Crystal record: Tm2V6Mn2Fe9 (R-3m)

The starting structure is that of Nd2Fe15Co2 (R-3m), with Nd replaced by Tm, the Fe on one of its sites replaced by V, and Co replaced by Mn.

Method
VASP relaxed the atoms and the lattice in PBE, with PBE PAW potentials (V_pv, Mn_pv, Fe_pv, Tm_3), a 520 eV cutoff, Gaussian smearing of 0.1 eV and 4×4×4 k-points along the computed cell's own vectors. The spins are collinear and spin–orbit coupling is left out, so no moment has an orbital part. An atom's moment is the part within a sphere round it, so the atoms' moments needn't add up to the cell's. In a test, such moments on V to Ni lay typically 0.2 to 0.4 μB from measured ordered moments.

Computing times, on virtual CPUs of a shared server
Method | k-points | Work | Runs | Total CPU time
PBE (VASP) | 4×4×4 | 1 cell of 19 atoms, relaxed | 3 | 1.7 h
A total includes any relaxation, mostly from another method's geometry, and further runs for band edges, spin states, other properties or references, whose cells and meshes can differ.

The 4f electrons of Tm are frozen in the core, as in Tm³⁺, so no computed moment includes theirs. By Hund's rules the free ion has 7 μB, from spin and orbit together, and a crystal's field can lower that. The PBE formation energy is against the pure elements, each relaxed by the same method, and has no fitted corrections. In a test on known compounds, such values lay typically 0.05 eV per atom from measured enthalpies, and over 0.18 in one case of ten. It doesn't show whether the crystal is stable against other compounds.

Results
Net spin moment of the 19-atom cell, without the 4f electrons of Tm: PBE gives 8.10 μB
Formation energy: PBE gives −0.030 eV/atom
Volume: PBE gives 13.40 Å³ per atom

In PBE the state given has antiparallel spins that don't cancel, and no gap or one of under 0.1 eV. Its spins started with sizes of 2.5 μB on V, 4 μB on Mn and 3 μB on Fe. The crystal was relaxed from a start with parallel spins. No other order was tried, so the true one is left open. The relaxation kept the symmetry of the atoms and their starting spins. Any distortions of under 0.02 Å were then averaged out.

Structure
The crystal is trigonal, R-3m (No. 166, hexagonal axes), with a = 8.668 Å, c = 11.742 Å. These and the sites are of the conventional cell, and the computed one has 19 atoms.

Element | Site | Position | Spin moment in PBE, without the 4f electrons of Tm (μB)
V | 18h | 0.1567, 0.3134, 0.1962 | −0.68
Mn | 6c | 0, 0, 0.0969 | 1.61
Fe | 9d | 0, 1/2, 1/2 | 1.26
Fe | 18f | 0, 0.2772, 0 | 0.99
Tm | 6c | 0, 0, 0.3534 | −0.13